BaSrCuO2Br (R3m)

This crystal was built from Ba2CuO2Br (R-3m) by making a 1 + 1 superlattice of Ba and Sr (0001) planes.

Structure relaxed by LDA in the program Quantum ESPRESSO. Also run on that structure: the hybrid B3LYP (VASP) and MS2 (GPAW). Relaxed separately: the machine-learned potential MACE-MPA-0+D3(BJ).

Computing times, on virtual CPUs of a shared server
Method | k-points | One run
LDA (Quantum ESPRESSO) | 6×6×6 | 2.6 min on 2 CPUs
MS2 (GPAW) | 6×6×6 | not given
B3LYP (VASP) | 4×4×4 | not given
MACE-MPA-0+D3(BJ) | n/a | under 1 s on 1 CPU
One run is the wall time to compute the 6-atom cell from scratch, at fixed geometry with those k-points, plus any analysis of its bands, orbitals and charges, which differs between methods.

The formation energy's elemental references include the Br2 molecule.

Band gap (eV): LDA gives 2.40, B3LYP gives 4.47, MS2 gives 2.74
Formation energy (eV/atom): LDA gives −2.302, MACE-MPA-0+D3(BJ) gives −2.221
Volume per atom (Å³): LDA gives 22.68, MACE-MPA-0+D3(BJ) gives 24.15
Bulk modulus (GPa): MACE-MPA-0+D3(BJ) gives 44
Harmonic-mean electron mass (m_e): LDA gives 0.981

In LDA the valence edge is mainly Cu d and O p. In VASP, LDA gives a harmonic-mean electron mass of 0.542 m_e.

At 0 K, MACE-MPA-0+D3(BJ) finds no imaginary vibration in a supercell of 24 atoms.

The crystal is trigonal (R3m). Its primitive cell in POSCAR format:
BaSrCuO2Br
1.0
4.0861 0 0
-2.0431 3.5387 0
2.0431 -1.1796 9.4106
O Cu Br Sr Ba
2 1 1 1 1
Direct
0.4345 0.5655 0.6964
0.5599 0.4401 0.3202
0.4972 0.5028 0.5084
0.0055 0.9945 0.9836
0.7484 0.2516 0.7548
0.2544 0.7456 0.2366

Ba has 3 Br at 3.35 and 3 O at 2.49 Å; Sr has 3 Br at 3.19 and 3 O at 2.42 Å.